Relaxed structures: Zr3Pt5

In Zr3Pt5, one Zr atom in 12 (14-fold site) was replaced by Na, Ti or Ta. All runs used one cell of 32 atoms, in which the atoms and the lattice relaxed.

Zr3Pt5 (P4/mmm), relaxed in HISS:
{"group": "P4/mmm", "cell": {"a": 3.479, "c": 11.62}, "sites": [["Pt", "1b", 0, 0, 0.5], ["Pt", "2g", 0, 0, 0.2561], ["Pt", "2h", 0.5, 0.5, 0.1203], ["Zr", "1a", 0, 0, 0], ["Zr", "2h", 0.5, 0.5, 0.3594]]}

Na substituting for Zr (14-fold site) in Zr3Pt5 (P4/mmm), 1 in 12, relaxed in r2SCAN:
{"group": "I4mm", "cell": {"a": 6.974, "c": 23.364}, "sites": [["Na", "2a", 0, 0, 0.4349], ["Pt", "2a", 0, 0, 0.1884], ["Pt", "2a", 0, 0, 0.3073], ["Pt", "2a", 0, 0, 0.6888], ["Pt", "2a", 0, 0, 0.808], ["Pt", "4b", 0, 0.5, 0.1899], ["Pt", "4b", 0, 0.5, 0.3105], ["Pt", "8c", 0.2366, 0.2366, 0.0013], ["Pt", "8c", 0.2467, 0.2467, 0.8773], ["Pt", "8c", 0.2468, 0.2468, 0.6225], ["Zr", "2a", 0, 0, 0.0713], ["Zr", "2a", 0, 0, 0.5683], ["Zr", "2a", 0, 0, 0.9273], ["Zr", "4b", 0, 0.5, 0.0701], ["Zr", "4b", 0, 0.5, 0.4293], ["Zr", "8c", 0.2496, 0.2496, 0.2505]]}

Na substituting for Zr (14-fold site) in Zr3Pt5 (P4/mmm), 1 in 12, relaxed in PBEsol:
{"group": "I4mm", "cell": {"a": 6.923, "c": 23.169}, "sites": [["Na", "2a", 0, 0, 0.4353], ["Pt", "2a", 0, 0, 0.1884], ["Pt", "2a", 0, 0, 0.3078], ["Pt", "2a", 0, 0, 0.6889], ["Pt", "2a", 0, 0, 0.8087], ["Pt", "4b", 0, 0.5, 0.1894], ["Pt", "4b", 0, 0.5, 0.3107], ["Pt", "8c", 0.2369, 0.2369, 0.0012], ["Pt", "8c", 0.2468, 0.2468, 0.6228], ["Pt", "8c", 0.2471, 0.2471, 0.8768], ["Zr", "2a", 0, 0, 0.071], ["Zr", "2a", 0, 0, 0.5678], ["Zr", "2a", 0, 0, 0.9278], ["Zr", "4b", 0, 0.5, 0.0696], ["Zr", "4b", 0, 0.5, 0.4297], ["Zr", "8c", 0.2496, 0.2496, 0.2505]]}

Na substituting for Zr (14-fold site) in Zr3Pt5 (P4/mmm), 1 in 12, relaxed in HSE06:
{"group": "I4mm", "cell": {"a": 6.949, "c": 23.364}, "sites": [["Na", "2a", 0, 0, 0.4344], ["Pt", "2a", 0, 0, 0.1883], ["Pt", "2a", 0, 0, 0.3065], ["Pt", "2a", 0, 0, 0.689], ["Pt", "2a", 0, 0, 0.8081], ["Pt", "4b", 0, 0.5, 0.19], ["Pt", "4b", 0, 0.5, 0.3105], ["Pt", "8c", 0.237, 0.237, 0.0015], ["Pt", "8c", 0.2462, 0.2462, 0.8773], ["Pt", "8c", 0.2471, 0.2471, 0.6224], ["Zr", "2a", 0, 0, 0.0712], ["Zr", "2a", 0, 0, 0.5686], ["Zr", "2a", 0, 0, 0.9272], ["Zr", "4b", 0, 0.5, 0.0705], ["Zr", "4b", 0, 0.5, 0.4289], ["Zr", "8c", 0.2496, 0.2496, 0.2506]]}

Na substituting for Zr (14-fold site) in Zr3Pt5 (P4/mmm), 1 in 12, relaxed in HISS:
{"group": "I4mm", "cell": {"a": 6.933, "c": 23.372}, "sites": [["Na", "2a", 0, 0, 0.4342], ["Pt", "2a", 0, 0, 0.1882], ["Pt", "2a", 0, 0, 0.3064], ["Pt", "2a", 0, 0, 0.689], ["Pt", "2a", 0, 0, 0.808], ["Pt", "4b", 0, 0.5, 0.1901], ["Pt", "4b", 0, 0.5, 0.3104], ["Pt", "8c", 0.2372, 0.2372, 0.0015], ["Pt", "8c", 0.2462, 0.2462, 0.8774], ["Pt", "8c", 0.2472, 0.2472, 0.6223], ["Zr", "2a", 0, 0, 0.0713], ["Zr", "2a", 0, 0, 0.5687], ["Zr", "2a", 0, 0, 0.927], ["Zr", "4b", 0, 0.5, 0.0707], ["Zr", "4b", 0, 0.5, 0.4288], ["Zr", "8c", 0.2496, 0.2496, 0.2506]]}

Ti substituting for Zr (14-fold site) in Zr3Pt5 (P4/mmm), 1 in 12, relaxed in r2SCAN:
{"group": "I4mm", "cell": {"a": 6.97, "c": 23.204}, "sites": [["Pt", "2a", 0, 0, 0.1899], ["Pt", "2a", 0, 0, 0.3116], ["Pt", "2a", 0, 0, 0.6909], ["Pt", "2a", 0, 0, 0.8126], ["Pt", "4b", 0, 0.5, 0.1895], ["Pt", "4b", 0, 0.5, 0.3102], ["Pt", "8c", 0.2394, 0.2394, 0.4993], ["Pt", "8c", 0.2446, 0.2446, 0.3786], ["Pt", "8c", 0.2488, 0.2488, 0.1221], ["Ti", "2a", 0, 0, 0.4274], ["Zr", "2a", 0, 0, 0.0688], ["Zr", "2a", 0, 0, 0.5693], ["Zr", "2a", 0, 0, 0.93], ["Zr", "4b", 0, 0.5, 0.0696], ["Zr", "4b", 0, 0.5, 0.4302], ["Zr", "8c", 0.25, 0.25, 0.2501]]}

Ti substituting for Zr (14-fold site) in Zr3Pt5 (P4/mmm), 1 in 12, relaxed in PBEsol:
{"group": "I4mm", "cell": {"a": 6.92, "c": 23.018}, "sites": [["Pt", "2a", 0, 0, 0.1894], ["Pt", "2a", 0, 0, 0.3117], ["Pt", "2a", 0, 0, 0.6906], ["Pt", "2a", 0, 0, 0.8129], ["Pt", "4b", 0, 0.5, 0.1892], ["Pt", "4b", 0, 0.5, 0.3106], ["Pt", "8c", 0.2394, 0.2394, 0.4993], ["Pt", "8c", 0.2448, 0.2448, 0.3783], ["Pt", "8c", 0.2488, 0.2488, 0.1224], ["Ti", "2a", 0, 0, 0.4277], ["Zr", "2a", 0, 0, 0.0683], ["Zr", "2a", 0, 0, 0.5692], ["Zr", "2a", 0, 0, 0.9305], ["Zr", "4b", 0, 0.5, 0.0692], ["Zr", "4b", 0, 0.5, 0.4306], ["Zr", "8c", 0.25, 0.25, 0.2501]]}

Ti substituting for Zr (14-fold site) in Zr3Pt5 (P4/mmm), 1 in 12, relaxed in HSE06:
{"group": "I4mm", "cell": {"a": 6.945, "c": 23.183}, "sites": [["Pt", "2a", 0, 0, 0.19], ["Pt", "2a", 0, 0, 0.3116], ["Pt", "2a", 0, 0, 0.6909], ["Pt", "2a", 0, 0, 0.8126], ["Pt", "4b", 0, 0.5, 0.1896], ["Pt", "4b", 0, 0.5, 0.3102], ["Pt", "8c", 0.24, 0.24, 0.4993], ["Pt", "8c", 0.2446, 0.2446, 0.3788], ["Pt", "8c", 0.249, 0.249, 0.1219], ["Ti", "2a", 0, 0, 0.4271], ["Zr", "2a", 0, 0, 0.0689], ["Zr", "2a", 0, 0, 0.5691], ["Zr", "2a", 0, 0, 0.9299], ["Zr", "4b", 0, 0.5, 0.0697], ["Zr", "4b", 0, 0.5, 0.4302], ["Zr", "8c", 0.2499, 0.2499, 0.2501]]}

Ti substituting for Zr (14-fold site) in Zr3Pt5 (P4/mmm), 1 in 12, relaxed in HISS:
{"group": "I4mm", "cell": {"a": 6.928, "c": 23.19}, "sites": [["Pt", "2a", 0, 0, 0.1902], ["Pt", "2a", 0, 0, 0.3118], ["Pt", "2a", 0, 0, 0.691], ["Pt", "2a", 0, 0, 0.8126], ["Pt", "4b", 0, 0.5, 0.1896], ["Pt", "4b", 0, 0.5, 0.3101], ["Pt", "8c", 0.2402, 0.2402, 0.4993], ["Pt", "8c", 0.2444, 0.2444, 0.379], ["Pt", "8c", 0.2491, 0.2491, 0.1217], ["Ti", "2a", 0, 0, 0.4267], ["Zr", "2a", 0, 0, 0.069], ["Zr", "2a", 0, 0, 0.569], ["Zr", "2a", 0, 0, 0.9298], ["Zr", "4b", 0, 0.5, 0.0697], ["Zr", "4b", 0, 0.5, 0.4302], ["Zr", "8c", 0.2499, 0.2499, 0.2501]]}

Ta substituting for Zr (14-fold site) in Zr3Pt5 (P4/mmm), 1 in 12, relaxed in r2SCAN:
{"group": "I4mm", "cell": {"a": 6.981, "c": 23.22}, "sites": [["Pt", "2a", 0, 0, 0.1902], ["Pt", "2a", 0, 0, 0.3117], ["Pt", "2a", 0, 0, 0.6916], ["Pt", "2a", 0, 0, 0.8133], ["Pt", "4b", 0, 0.5, 0.1894], ["Pt", "4b", 0, 0.5, 0.31], ["Pt", "8c", 0.2317, 0.2317, 0.4991], ["Pt", "8c", 0.2464, 0.2464, 0.3779], ["Pt", "8c", 0.2471, 0.2471, 0.1221], ["Ta", "2a", 0, 0, 0.4281], ["Zr", "2a", 0, 0, 0.0688], ["Zr", "2a", 0, 0, 0.5714], ["Zr", "2a", 0, 0, 0.9309], ["Zr", "4b", 0, 0.5, 0.0694], ["Zr", "4b", 0, 0.5, 0.4302], ["Zr", "8c", 0.25, 0.25, 0.7499]]}

Ta substituting for Zr (14-fold site) in Zr3Pt5 (P4/mmm), 1 in 12, relaxed in PBEsol:
{"group": "I4mm", "cell": {"a": 6.932, "c": 23.033}, "sites": [["Pt", "2a", 0, 0, 0.1896], ["Pt", "2a", 0, 0, 0.3116], ["Pt", "2a", 0, 0, 0.6912], ["Pt", "2a", 0, 0, 0.8134], ["Pt", "4b", 0, 0.5, 0.1891], ["Pt", "4b", 0, 0.5, 0.3104], ["Pt", "8c", 0.2333, 0.2333, 0.4992], ["Pt", "8c", 0.2467, 0.2467, 0.3776], ["Pt", "8c", 0.2474, 0.2474, 0.1224], ["Ta", "2a", 0, 0, 0.4283], ["Zr", "2a", 0, 0, 0.0683], ["Zr", "2a", 0, 0, 0.5711], ["Zr", "2a", 0, 0, 0.9315], ["Zr", "4b", 0, 0.5, 0.0692], ["Zr", "4b", 0, 0.5, 0.4305], ["Zr", "8c", 0.2499, 0.2499, 0.7499]]}

Ta substituting for Zr (14-fold site) in Zr3Pt5 (P4/mmm), 1 in 12, relaxed in HSE06:
{"group": "I4mm", "cell": {"a": 6.957, "c": 23.199}, "sites": [["Pt", "2a", 0, 0, 0.1903], ["Pt", "2a", 0, 0, 0.3118], ["Pt", "2a", 0, 0, 0.6915], ["Pt", "2a", 0, 0, 0.813], ["Pt", "4b", 0, 0.5, 0.1895], ["Pt", "4b", 0, 0.5, 0.3099], ["Pt", "8c", 0.2328, 0.2328, 0.4991], ["Pt", "8c", 0.2464, 0.2464, 0.378], ["Pt", "8c", 0.2474, 0.2474, 0.122], ["Ta", "2a", 0, 0, 0.4282], ["Zr", "2a", 0, 0, 0.069], ["Zr", "2a", 0, 0, 0.5711], ["Zr", "2a", 0, 0, 0.9307], ["Zr", "4b", 0, 0.5, 0.0695], ["Zr", "4b", 0, 0.5, 0.4301], ["Zr", "8c", 0.25, 0.25, 0.2499]]}

Ta substituting for Zr (14-fold site) in Zr3Pt5 (P4/mmm), 1 in 12, relaxed in HISS:
{"group": "I4mm", "cell": {"a": 6.94, "c": 23.2}, "sites": [["Pt", "2a", 0, 0, 0.1905], ["Pt", "2a", 0, 0, 0.3119], ["Pt", "2a", 0, 0, 0.6915], ["Pt", "2a", 0, 0, 0.813], ["Pt", "4b", 0, 0.5, 0.1895], ["Pt", "4b", 0, 0.5, 0.3099], ["Pt", "8c", 0.2329, 0.2329, 0.499], ["Pt", "8c", 0.2462, 0.2462, 0.3782], ["Pt", "8c", 0.2476, 0.2476, 0.1218], ["Ta", "2a", 0, 0, 0.4282], ["Zr", "2a", 0, 0, 0.069], ["Zr", "2a", 0, 0, 0.571], ["Zr", "2a", 0, 0, 0.9307], ["Zr", "4b", 0, 0.5, 0.0695], ["Zr", "4b", 0, 0.5, 0.4301], ["Zr", "8c", 0.25, 0.25, 0.2499]]}
